Relaxed structures: ScNb

Films of ScNb with (11-20) faces were cut to different thicknesses. Each has the bulk's composition, and bare surfaces. The in-plane lattice was held at the bulk's, and all atoms relaxed.

ScNb (P-6m2), relaxed in PBE (VASP):
{"group": "P-6m2", "cell": {"a": 3.065, "c": 5.059}, "sites": [["Nb", "1a", 0, 0, 0], ["Sc", "1d", "1/3", "2/3", 0.5]]}

The (11-20) surface of ScNb (P-6m2), 4.6 Å film, relaxed in PBE (VASP):
6
Lattice="5.0587 0 0 0 5.308 0 0 0 16.0663" pbc="T T F"
Sc 1.265 4.251 6.413
Nb 3.794 1.043 6.79
Sc 1.265 1.724 8.033
Nb 3.794 3.612 8.033
Nb 3.794 1.043 9.276
Sc 1.265 4.251 9.653

The (11-20) surface of ScNb (P-6m2), 6.1 Å film, relaxed in PBE (VASP):
8
Lattice="5.0587 0 0 0 5.308 0 0 0 17.5994" pbc="T T F"
Sc 1.265 4.217 6.323
Nb 3.794 1.054 6.955
Nb 3.794 3.751 7.996
Sc 1.265 1.594 8.088
Sc 1.265 4.248 9.512
Nb 3.794 1.097 9.603
Nb 3.794 3.708 10.645
Sc 1.265 1.563 11.276

The (11-20) surface of ScNb (P-6m2), 7.7 Å film, relaxed in PBE (VASP):
10
Lattice="5.0587 0 0 0 5.308 0 0 0 19.1326" pbc="T T F"
Sc 1.265 4.346 6.377
Nb 3.794 0.904 7.061
Sc 1.265 1.797 7.982
Nb 3.794 3.53 8.111
Nb 3.794 0.925 9.566
Sc 1.265 4.461 9.566
Nb 3.794 3.53 11.022
Sc 1.265 1.797 11.15
Nb 3.794 0.904 12.072
Sc 1.265 4.346 12.755

The (11-20) surface of ScNb (P-6m2), 9.2 Å film, relaxed in PBE (VASP):
12
Lattice="5.0587 0 0 0 5.308 0 0 0 20.6657" pbc="T T F"
Sc 1.265 4.338 6.322
Nb 3.794 0.768 7.233
Sc 1.265 1.859 8.069
Nb 3.794 3.472 8.095
Sc 1.265 4.569 9.364
Nb 3.794 0.918 9.782
Nb 3.794 3.572 10.883
Sc 1.265 1.915 11.302
Nb 3.794 0.818 12.571
Sc 1.265 4.513 12.596
Nb 3.794 3.422 13.433
Sc 1.265 1.684 14.344
